Hexagonal Mg6ZnInGa from first principles

This crystal was derived from Mg6CuGa2 (P-62m) by replacing Cu by Zn, then replacing 50% of the Ga by In in an ordered pattern.

Method
r2SCAN: meta-GGA DFT (our DFT code), gave the structure
HSE06: hybrid DFT (our DFT code), relaxed for itself
SevenNet-0: machine-learned potential, relaxed for itself
MVS: meta-GGA DFT (VASP), at the r2SCAN geometry

Computing times, on virtual CPUs of a shared AMD EPYC server
Method | k-points | One run
r2SCAN (our DFT code) | 5×5×5 | 1.8 min on 1 CPU
r2SCAN (VASP) | 5×5×5 | not given
MVS (VASP) | 5×5×5 | not given
MS2 (VASP) | 5×5×5 | not given
HSE06 (our DFT code) | 5×5×5 | 2.5 min on 12 CPUs
SevenNet-0 | n/a | under 1 s on 1 CPU
One run is the wall time to compute the 18-atom cell from scratch, at fixed geometry with those k-points, plus any analysis of its bands, orbitals and charges, which differs between methods.

HSE06 tends to make a metal's bands too wide and its moments too large, so a GGA is often nearer to measurement. MVS is the meta-GGA “made very simple”, a forerunner of SCAN. The density of states is a broadened average over interpolated bands, and can be 20% or more from the value at the Fermi level itself. The k-mesh alone can make changes of about 3% in the density of states, so its trend here is hardly resolved.

Properties
Formation energy (eV/atom): r2SCAN gives −0.110, HSE06 gives −0.101, SevenNet-0 gives −0.087
Volume per atom (Å³): r2SCAN gives 20.43, HSE06 gives 20.84, SevenNet-0 gives 21.14
Bulk modulus (GPa): SevenNet-0 gives 40
Density of states within 0.4 eV of E_F (states/eV per atom): r2SCAN gives 0.36, HSE06 gives 0.34, MVS gives 0.31

It has no band gap in r2SCAN. It has none in HSE06 either.

Stability
At 0 K, SevenNet-0 finds it unstable, with imaginary vibration at the zone centre (down to 36i cm⁻¹). Its r2SCAN energy of mixing from Mg6ZnGa2 and Mg6ZnIn2 in the P-62m structure is +5 meV/atom.

Structure
data_Mg6ZnInGa
_symmetry_space_group_name_H-M 'P-62c'
_symmetry_Int_Tables_number 190
_cell_length_a 7.976
_cell_length_b 7.976
_cell_length_c 6.675
_cell_angle_alpha 90
_cell_angle_beta 90
_cell_angle_gamma 120
loop_
_atom_site_label
_atom_site_fract_x
_atom_site_fract_y
_atom_site_fract_z
Mg1 0 0.6271 0
Mg2 0.0083 0.2789 0.25
Zn1 0 0 0
In1 0.6667 0.3333 0.25
Ga1 0.3333 0.6667 0.25